Crystal record: LaTi2NiPd (I4mm)

LaTi2NiPd was modelled from LaTi2Rh2 (I4/mmm) by replacing 50% of the Rh by Pd in an ordered pattern, then replacing Rh by Ni.

How was it computed?
The geometry is from r2SCAN (our DFT code, 500 eV cutoff) under symmetry constraints. Values from the hybrid HSE06 (our DFT code) and PBEsol (our DFT code) follow a separate relaxation.

Computing times, on virtual CPUs of a shared AMD EPYC server
Method | k-points | One run
r2SCAN (our DFT code) | 8×8×8 | 54 s on 1 CPU
PBEsol (our DFT code) | 8×8×8 | 50 s on 1 CPU
r2SCAN (our DFT code, second run) | 8×8×8 | 34 s on 1 CPU
MS-B86bl (VASP) | 8×8×8 | not given
HSE06 (our DFT code) | 7×7×7 | 57 s on 4 CPUs
One run is the wall time to compute the 5-atom cell from scratch, at fixed geometry with those k-points, plus any analysis of its bands, orbitals and charges, which differs between methods.

The properties listed below are for a state with no moment on Ni. HSE06 tends to make a metal's bands too wide and its moments too large, so a GGA is often nearer to measurement. The density of states is a broadened average over interpolated bands, and can be 20% or more from the value at the Fermi level itself.

Where are the atoms?
data_LaTi2NiPd
_symmetry_space_group_name_H-M 'I4mm'
_symmetry_Int_Tables_number 107
_cell_length_a 4.336
_cell_length_b 4.336
_cell_length_c 10.361
_cell_angle_alpha 90
_cell_angle_beta 90
_cell_angle_gamma 90
loop_
_atom_site_label
_atom_site_fract_x
_atom_site_fract_y
_atom_site_fract_z
Ti1 0 0.5 0.2434
Pd1 0 0 0.3811
Ni1 0 0 0.6324
La1 0 0 0.9998

What does the calculation predict?
Property | Method and value
Formation energy (eV/atom) | r2SCAN gives −0.347, HSE06 gives −0.344, PBEsol gives −0.339
Volume per atom (Å³) | r2SCAN gives 19.48, HSE06 gives 19.48, PBEsol gives 18.87
Bulk modulus (GPa) | HSE06 gives 99, PBEsol gives 107
Density of states at E_F (states/eV per atom) | r2SCAN gives 0.90, HSE06 gives 0.70, PBEsol gives 0.95
Shear modulus (GPa) | HSE06 gives 29, PBEsol gives 34
Debye temperature from elasticity (K) | HSE06 gives 259, PBEsol gives 276

It has no band gap in r2SCAN, and the states at the Fermi level are mainly Ti d and La d. It has none in HSE06 either.

What is known of its stability?
At 0 K, r2SCAN finds no imaginary vibration at the zone centre.